Computed properties of RuCu3Al2 (Cmmm)

This crystal was built from NiCu3Al2 (Cmmm) by replacing Ni by Ru.

Method
Structure relaxed by r2SCAN in a DFT program. Relaxed separately: PBEsol.

Computing times, on virtual CPUs of a shared AMD EPYC server
Method | k-points | One run
r2SCAN | 11×11×11 | 75 s on 1 CPU
PBEsol | 11×11×11 | 62 s on 1 CPU
r2SCAN+rVV10 | 11×11×11 | 48 s on 1 CPU
One run is the wall time to compute the 6-atom cell from scratch, at fixed geometry with those k-points, plus any analysis of its bands, orbitals and charges, which differs between methods.

The density of states is a broadened average over interpolated bands, and can be 20% or more from the value at the Fermi level itself.

Properties
Property | r2SCAN | PBEsol
Formation energy (eV/atom) | −0.236 | −0.220
Volume per atom (Å³) | 12.76 | 12.66
Bulk modulus (GPa) | n/a | 163
Density of states at E_F (states/eV per atom) | 0.28 | 0.29
Shear modulus (GPa) | n/a | 72
Debye temperature from elasticity (K) | n/a | 442
Highest phonon at Γ (cm⁻¹) | 348 | 347

It has no band gap in r2SCAN, and the states at the Fermi level are mainly Ru d and Al p. The machine-learned potential SevenNet-0 has no result, as it relaxes the crystal to another structure.

Stability
At 0 K, r2SCAN finds no imaginary vibration at the zone centre.

Structure
Orthorhombic, Cmmm (No. 65), with a = 3.818 Å, b = 10.807 Å, c = 3.710 Å
Al 4j (0, 0.1551, 1/2)
Ru 2a (0, 0, 0)
Cu 2c (0, 1/2, 1/2), 4i (0, 0.3272, 0)